Relaxed structures: LiSr4Fe3O12

One point defect at a time was put into LiSr4Fe3O12: O vacancy (next to 1 Fe); Sr vacancy; O interstitial. The perfect cell has 40 atoms. Its lattice was held, and the atoms relaxed.

A neutral O vacancy (next to 1 Fe) in LiSr4Fe3O12 (Im-3m), 40-atom cell, spin-polarized, relaxed in r2SCAN:
{"group": "P4mm", "cell": {"a": 7.657, "c": 7.657}, "sites": [["Fe", "1a", 0, 0, 0.5213], ["Fe", "1b", 0.5, 0.5, 0.999], ["Fe", "2c", 0, 0.5, 0.0024], ["Fe", "2c", 0, 0.5, 0.4976], ["Li", "1a", 0, 0, 0.9873], ["Li", "1b", 0.5, 0.5, 0.5036], ["O", "1a", 0, 0, 0.74], ["O", "1b", 0.5, 0.5, 0.2329], ["O", "1b", 0.5, 0.5, 0.7678], ["O", "2c", 0, 0.5, 0.2525], ["O", "2c", 0, 0.5, 0.7496], ["O", "4e", 0, 0.235, 0.4806], ["O", "4e", 0, 0.266, 0.0085], ["O", "4f", 0.231, 0.5, 0.5023], ["O", "4f", 0.2504, 0.5, 0.9993], ["Sr", "4d", 0.2557, 0.2557, 0.7522], ["Sr", "4d", 0.2608, 0.2608, 0.2511]]}

A neutral O vacancy (next to 1 Fe) in LiSr4Fe3O12 (Im-3m), 40-atom cell, spin-polarized, relaxed in PBEsol:
{"group": "P4mm", "cell": {"a": 7.601, "c": 7.601}, "sites": [["Fe", "1a", 0, 0, 0.5215], ["Fe", "1b", 0.5, 0.5, 0.999], ["Fe", "2c", 0, 0.5, 0.0024], ["Fe", "2c", 0, 0.5, 0.4976], ["Li", "1a", 0, 0, 0.9896], ["Li", "1b", 0.5, 0.5, 0.5034], ["O", "1a", 0, 0, 0.7419], ["O", "1b", 0.5, 0.5, 0.2344], ["O", "1b", 0.5, 0.5, 0.7664], ["O", "2c", 0, 0.5, 0.2529], ["O", "2c", 0, 0.5, 0.7486], ["O", "4e", 0, 0.2362, 0.4794], ["O", "4e", 0, 0.265, 0.0089], ["O", "4f", 0.2325, 0.5, 0.5024], ["O", "4f", 0.2504, 0.5, 0.9991], ["Sr", "4d", 0.2561, 0.2561, 0.7528], ["Sr", "4d", 0.2612, 0.2612, 0.2508]]}

A neutral Sr vacancy in LiSr4Fe3O12 (Im-3m), 40-atom cell, spin-polarized, relaxed in r2SCAN:
{"group": "R-3m", "cell": {"a": 10.828, "c": 13.262}, "sites": [["Fe", "18h", 0.0049, 0.5025, 0.7488], ["Li", "6c", 0, 0, 0.244], ["O", "18f", 0, 0.2536, 0], ["O", "18g", 0, 0.2491, 0.5], ["O", "18h", 0.0901, 0.1801, 0.6609], ["O", "18h", 0.0916, 0.1832, 0.1645], ["Sr", "3b", 0, 0, 0.5], ["Sr", "9d", 0, 0.5, 0.5], ["Sr", "9e", 0, 0.5, 0]]}

A neutral Sr vacancy in LiSr4Fe3O12 (Im-3m), 40-atom cell, spin-polarized, relaxed in PBEsol:
{"group": "R-3m", "cell": {"a": 10.75, "c": 13.166}, "sites": [["Fe", "18h", 0.0056, 0.5028, 0.7487], ["Li", "6c", 0, 0, 0.2456], ["O", "18f", 0, 0.2554, 0], ["O", "18g", 0, 0.2483, 0.5], ["O", "18h", 0.0898, 0.1795, 0.6609], ["O", "18h", 0.0911, 0.1821, 0.1643], ["Sr", "3b", 0, 0, 0.5], ["Sr", "9d", 0, 0.5, 0.5], ["Sr", "9e", 0, 0.5, 0]]}

A neutral O interstitial in LiSr4Fe3O12 (Im-3m), 40-atom cell, spin-polarized, relaxed in r2SCAN:
{"group": "Amm2", "cell": {"a": 7.657, "b": 10.828, "c": 10.828}, "sites": [["Fe", "2a", 0, 0, 0.4966], ["Fe", "2b", 0.5, 0, 0.0013], ["Fe", "4d", 0, 0.2462, 0.7568], ["Fe", "4e", 0.5, 0.2479, 0.7532], ["Li", "2a", 0, 0, 0.9784], ["Li", "2b", 0.5, 0, 0.5108], ["O", "2a", 0, 0, 0.1893], ["O", "4c", 0.2306, 0, 0.5062], ["O", "4c", 0.2699, 0, 0.9959], ["O", "4d", 0, 0.1145, 0.1198], ["O", "4d", 0, 0.1286, 0.3767], ["O", "4d", 0, 0.1319, 0.8642], ["O", "4d", 0, 0.14, 0.6251], ["O", "4e", 0.5, 0.1248, 0.1293], ["O", "4e", 0.5, 0.1251, 0.8747], ["O", "4e", 0.5, 0.1339, 0.6372], ["O", "4e", 0.5, 0.1383, 0.3742], ["O", "8f", 0.2454, 0.2452, 0.2502], ["Sr", "4c", 0.2554, 0, 0.7479], ["Sr", "4c", 0.2849, 0, 0.2691], ["Sr", "8f", 0.2576, 0.2491, 0.003]]}

A neutral O interstitial in LiSr4Fe3O12 (Im-3m), 40-atom cell, spin-polarized, relaxed in PBEsol:
{"group": "Amm2", "cell": {"a": 7.601, "b": 10.75, "c": 10.75}, "sites": [["Fe", "2a", 0, 0, 0.4962], ["Fe", "2b", 0.5, 0, 0.0015], ["Fe", "4d", 0, 0.2466, 0.7555], ["Fe", "4e", 0.5, 0.2479, 0.7534], ["Li", "2a", 0, 0, 0.9778], ["Li", "2b", 0.5, 0, 0.5108], ["O", "2a", 0, 0, 0.1901], ["O", "4c", 0.2322, 0, 0.5068], ["O", "4c", 0.2687, 0, 0.9953], ["O", "4d", 0, 0.1158, 0.1197], ["O", "4d", 0, 0.1273, 0.3775], ["O", "4d", 0, 0.1315, 0.8643], ["O", "4d", 0, 0.1391, 0.6236], ["O", "4e", 0.5, 0.1245, 0.1295], ["O", "4e", 0.5, 0.1251, 0.8748], ["O", "4e", 0.5, 0.1331, 0.6371], ["O", "4e", 0.5, 0.1381, 0.3758], ["O", "8f", 0.2458, 0.2442, 0.2498], ["Sr", "4c", 0.2546, 0, 0.7479], ["Sr", "4c", 0.2854, 0, 0.2697], ["Sr", "8f", 0.2572, 0.249, 0.003]]}
